Relaxed structures: Mg3NSb

Hydrostatic pressure was applied to Mg3NSb. The atoms and the lattice relaxed at each pressure.

Mg3NSb (Pm-3m), at 5 GPa, relaxed in r2SCAN (VASP):
{"group": "Pm-3m", "cell": {"a": 4.266}, "sites": [["Mg", "3c", 0, 0.5, 0.5], ["N", "1b", 0.5, 0.5, 0.5], ["Sb", "1a", 0, 0, 0]]}

Mg3NSb (Pm-3m), at 5 GPa, relaxed in PBEsol (Quantum ESPRESSO):
{"group": "Pm-3m", "cell": {"a": 4.262}, "sites": [["Mg", "3c", 0, 0.5, 0.5], ["N", "1b", 0.5, 0.5, 0.5], ["Sb", "1a", 0, 0, 0]]}

Mg3NSb (Pm-3m), at 5 GPa, relaxed in LDA (GPAW):
{"group": "Pm-3m", "cell": {"a": 4.216}, "sites": [["Mg", "3c", 0, 0.5, 0.5], ["N", "1b", 0.5, 0.5, 0.5], ["Sb", "1a", 0, 0, 0]]}

Mg3NSb (Pm-3m), at 5 GPa, relaxed in TM (VASP):
{"group": "Pm-3m", "cell": {"a": 4.252}, "sites": [["Mg", "3c", 0, 0.5, 0.5], ["N", "1b", 0.5, 0.5, 0.5], ["Sb", "1a", 0, 0, 0]]}

Mg3NSb (Pm-3m), at 10 GPa, relaxed in r2SCAN (VASP):
{"group": "Pm-3m", "cell": {"a": 4.206}, "sites": [["Mg", "3c", 0, 0.5, 0.5], ["N", "1b", 0.5, 0.5, 0.5], ["Sb", "1a", 0, 0, 0]]}

Mg3NSb (Pm-3m), at 10 GPa, relaxed in PBEsol (Quantum ESPRESSO):
{"group": "Pm-3m", "cell": {"a": 4.199}, "sites": [["Mg", "3c", 0, 0.5, 0.5], ["N", "1b", 0.5, 0.5, 0.5], ["Sb", "1a", 0, 0, 0]]}

Mg3NSb (Pm-3m), at 10 GPa, relaxed in LDA (GPAW):
{"group": "Pm-3m", "cell": {"a": 4.157}, "sites": [["Mg", "3c", 0, 0.5, 0.5], ["N", "1b", 0.5, 0.5, 0.5], ["Sb", "1a", 0, 0, 0]]}

Mg3NSb (Pm-3m), at 10 GPa, relaxed in TM (VASP):
{"group": "Pm-3m", "cell": {"a": 4.191}, "sites": [["Mg", "3c", 0, 0.5, 0.5], ["N", "1b", 0.5, 0.5, 0.5], ["Sb", "1a", 0, 0, 0]]}

Mg3NSb (Pm-3m), at 15 GPa, relaxed in r2SCAN (VASP):
{"group": "Pm-3m", "cell": {"a": 4.155}, "sites": [["Mg", "3c", 0, 0.5, 0.5], ["N", "1b", 0.5, 0.5, 0.5], ["Sb", "1a", 0, 0, 0]]}

Mg3NSb (Pm-3m), at 15 GPa, relaxed in PBEsol (Quantum ESPRESSO):
{"group": "Pm-3m", "cell": {"a": 4.146}, "sites": [["Mg", "3c", 0, 0.5, 0.5], ["N", "1b", 0.5, 0.5, 0.5], ["Sb", "1a", 0, 0, 0]]}

Mg3NSb (Pm-3m), at 15 GPa, relaxed in LDA (GPAW):
{"group": "Pm-3m", "cell": {"a": 4.107}, "sites": [["Mg", "3c", 0, 0.5, 0.5], ["N", "1b", 0.5, 0.5, 0.5], ["Sb", "1a", 0, 0, 0]]}

Mg3NSb (Pm-3m), at 15 GPa, relaxed in TM (VASP):
{"group": "Pm-3m", "cell": {"a": 4.14}, "sites": [["Mg", "3c", 0, 0.5, 0.5], ["N", "1b", 0.5, 0.5, 0.5], ["Sb", "1a", 0, 0, 0]]}
